Hexagonal Zr3RhFe2Al3 from first principles

Zr3RhFe2Al3 was modelled from Hf3RhCo2Al3 (P-62m) by replacing Co by Fe, then replacing Hf by Zr.

How was it computed?
We optimised the atoms and lattice with plane-wave r2SCAN in our DFT code, keeping the symmetry. For comparison we relaxed it with the hybrid HSE06 (our DFT code) and PBEsol (our DFT code).

Computing times, on virtual CPUs of a shared AMD EPYC server
Method | k-points | One run
r2SCAN (our DFT code) | 6×6×10 | 84 s on 1 CPU
PBEsol (our DFT code) | 6×6×10 | 43 s on 1 CPU
r2SCAN+rVV10 (VASP) | 6×6×10 | not given
HSE06 (our DFT code) | 6×6×10 | 2.3 min on 8 CPUs
PBEsol+DMFT (w2dynamics) | 12×6×6 | not given
One run is the wall time to compute the 9-atom cell from scratch, at fixed geometry with those k-points, plus any analysis of its bands, orbitals and charges, which differs between methods. DMFT's k-points and times are for primitive cells, which can have fewer atoms, and one run covers its bands and all the iterations of its loop.

The properties listed below are for a state with no moment on Fe. HSE06 tends to make a metal's bands too wide and its moments too large, so a GGA is often nearer to measurement. The density of states is a broadened average over interpolated bands, and can be 20% or more from the value at the Fermi level itself.

Where are the atoms?
The crystal is hexagonal (P-62m). Its primitive cell in POSCAR format:
Zr3RhFe2Al3
1.0
7.0247 0 0
-3.5123 6.0836 0
0 0 3.3951
Al Fe Rh Zr
3 2 1 3
Direct
0 0.2611 0.5
0.2611 0 0.5
0.7389 0.7389 0.5
0.6667 0.3333 0.5
0.3333 0.6667 0.5
0 0 0
0 0.5864 0
0.5864 0 0
0.4136 0.4136 0

What is known of its stability?
At 0 K, PBEsol finds no imaginary vibration at the zone centre, though the machine-learned potential MACE-MPA-0 finds it unstable, with imaginary vibration in a supercell of 18 atoms (down to 31i cm⁻¹).

What does the calculation predict?
Formation energy (eV/atom): r2SCAN gives −0.464, HSE06 gives −0.334, PBEsol gives −0.571
Volume per atom (Å³): r2SCAN gives 16.12, HSE06 gives 15.99, PBEsol gives 15.82
Bulk modulus (GPa): r2SCAN gives 153, PBEsol gives 155
Density of states at E_F (states/eV per atom): r2SCAN gives 0.72, HSE06 gives 0.56, PBEsol gives 0.76

It has no band gap in r2SCAN, and the states at the Fermi level are mainly Fe d and Zr d. It has none in HSE06 either. Dynamical mean-field theory (PBEsol+DMFT in w2dynamics; U = 6.6 eV and J = 0.82 eV on Fe d; U = 4.5 eV and J = 0.67 eV on Rh d) describes the paramagnet at 600 K. Such results depend on U and J. The paramagnet is a Fermi liquid. It has a mass enhancement of 1.3 and no large unscreened d moment.